Crystal record: NiTiO3 (Pnma)

NiTiO3 was modelled from MnTiO3 (Pnma) by replacing Mn by Ni.

VASP relaxed the cell in r2SCAN, with PBE PAW potentials (O, Ti_sv, Ni), a 520 eV cutoff, Gaussian smearing of 0.1 eV. That geometry also served for evGW0@r2SCAN (VASP). A copy was also relaxed with PBEsol (VASP).

Computing times, on virtual CPUs of a shared Intel Xeon server
Method | k-points | One run
r2SCAN (VASP) | 6×5×7 | not given
r2SCAN (GPAW) | 6×5×7 | 32 min on 8 CPUs
PBEsol (VASP) | 6×5×7 | not given
HSE06 (VASP) | 4×3×4 | not given
evGW0@r2SCAN (VASP) | 2×1×2 | not given
PBEsol+DMFT (w2dynamics) | 8×6×6 | not given
One run is the wall time to compute the 20-atom cell from scratch, at fixed geometry with those k-points, plus any analysis of its bands, orbitals and charges, which differs between methods. DMFT's k-points and times are for primitive cells, which can have fewer atoms, and one run covers its bands and all the iterations of its loop.

A machine-learned potential finds that this structure, once disturbed, distorts and gains at least 66 meV per atom. The evGW0@r2SCAN gap is rough, as its basis and k-mesh aren't fully converged. Bulk NiTiO3 was computed with parallel spins. At its relaxed geometry under PBEsol, the lower of two antiparallel starts ends about 25 meV per magnetic atom higher, and no other order was tried.

data_NiTiO3
_symmetry_space_group_name_H-M 'Pnma'
_symmetry_Int_Tables_number 62
_cell_length_a 5.251
_cell_length_b 7.404
_cell_length_c 5.035
_cell_angle_alpha 90
_cell_angle_beta 90
_cell_angle_gamma 90
loop_
_atom_site_label
_atom_site_fract_x
_atom_site_fract_y
_atom_site_fract_z
O1 0.063 0.75 0.1283
O2 0.3166 0.0677 0.1748
Ti1 0 0 0
Ni1 0.0393 0.25 0.4943

Method | Band gap (eV) | Formation energy (eV/atom) | Spin moment per atom (μB) | Volume per atom (Å³)
r2SCAN | 1.38 | −2.379 | 0.40 | 9.79
evGW0@r2SCAN | 3.08 | n/a | n/a | n/a
PBEsol | 0.03 | −2.041 | 0.40 | 9.58

In r2SCAN the valence edge is mainly Ni d and O p; the conduction edge is mainly Ni d and Ti d. Dynamical mean-field theory (PBEsol+DMFT in w2dynamics; U = 8.9 eV and J = 0.93 eV on Ni d; U = 4.6 eV and J = 0.57 eV on Ti d; a static U of 8 eV on O p) describes the paramagnet at 600 K. Such results depend on U and J, and a gap is typically 0.6 eV off. The paramagnet is an insulator, whose states are 54% Ti and Ni d just below the gap and 93% just above. It has a gap of about 3.1 eV and unscreened d moments of up to 1.9 μB.

A sample of this composition has been made, with a cell that fits R-3 (Dey et al., 2020).

At 0 K, the machine-learned potential PET-OMat-S finds it unstable, with imaginary vibration at the zone centre (down to 238i cm⁻¹).